Computed properties of Ti3TaRu4 (P4/mmm)

The starting structure is that of TiRu (Pm-3m), with 1/4 of the Ti replaced by Ta in one ordered arrangement.

Structure relaxed by r2SCAN in our DFT code. Also run on that structure: the hybrid HSE06 (our DFT code). Relaxed separately: PBEsol (our DFT code) and the machine-learned potential PET-OMat-S.

Computing times, on virtual CPUs of a shared Intel Xeon server
Method | k-points | One run
r2SCAN (our DFT code) | 11×11×3 | 45 s on 1 CPU
r2SCAN (VASP) | 11×11×3 | not given
PBEsol (our DFT code) | 11×11×3 | 48 s on 1 CPU
r2SCAN+SOC (our DFT code) | 11×11×3 | 86 s on 2 CPUs
HSE06 (our DFT code) | 9×9×3 | 60 s on 4 CPUs
HISS (our DFT code) | 9×9×3 | 69 s on 4 CPUs
PET-OMat-S | n/a | under 1 s on 1 CPU
One run is the wall time to compute the 8-atom cell from scratch, at fixed geometry with those k-points, plus any analysis of its bands, orbitals and charges, which differs between methods.

HSE06 tends to make a metal's bands too wide and its moments too large, so a GGA is often nearer to measurement. The density of states is a broadened average over interpolated bands, and can be 20% or more from the value at the Fermi level itself.

data_Ti3TaRu4
_symmetry_space_group_name_H-M 'P4/mmm'
_symmetry_Int_Tables_number 123
_cell_length_a 3.088
_cell_length_b 3.088
_cell_length_c 12.361
_cell_angle_alpha 90
_cell_angle_beta 90
_cell_angle_gamma 90
loop_
_atom_site_label
_atom_site_fract_x
_atom_site_fract_y
_atom_site_fract_z
Ti1 0 0 0.2551
Ti2 0 0 0.5
Ru1 0.5 0.5 0.129
Ru2 0.5 0.5 0.376
Ta1 0 0 0

Property | r2SCAN | HSE06 | PBEsol | PET-OMat-S
Formation energy (eV/atom) | −0.738 | n/a | −0.651 | −0.645
Volume per atom (Å³) | 14.73 | n/a | 14.46 | 14.95
Bulk modulus (GPa) | n/a | n/a | n/a | 215
Density of states at E_F (states/eV per atom) | 0.38 | 0.23 | 0.45 | n/a
Highest phonon at Γ (cm⁻¹) | n/a | n/a | 350 | 340

It has no band gap in r2SCAN, and the states at the Fermi level are mainly Ti d and Ru d. It has none in HSE06 or HISS either.

At 0 K, PBEsol finds no imaginary vibration at the zone centre.